Relaxed structures: InGaAs2

In InGaAs2, every In atom was replaced by Al or Sb. Each began in the structure of InGaAs2, and the atoms and the lattice relaxed within its symmetry.

InGaAs2 (Cm), relaxed in PBEsol (VASP):
{"group": "Cm", "cell": {"a": 15.411, "b": 4.139, "c": 9.929, "beta": 105.77}, "sites": [["As", "2a", 0.0161, 0.5, 0.1682], ["As", "2a", 0.0685, 0.5, 0.7639], ["As", "2a", 0.1878, 0, 0.4802], ["As", "2a", 0.2367, 0, 0.1125], ["As", "2a", 0.3416, 0.5, 0.8036], ["As", "2a", 0.3982, 0.5, 0.421], ["Ga", "2a", 0.1118, 0, 0.228], ["Ga", "2a", 0.2791, 0.5, 0.5461], ["Ga", "2a", 0.3879, 0, 0.2797], ["In", "2a", 0.0571, 0, 0.6039], ["In", "2a", 0.2232, 0.5, 0.9483], ["In", "2a", 0.4431, 0, 0.8936]]}
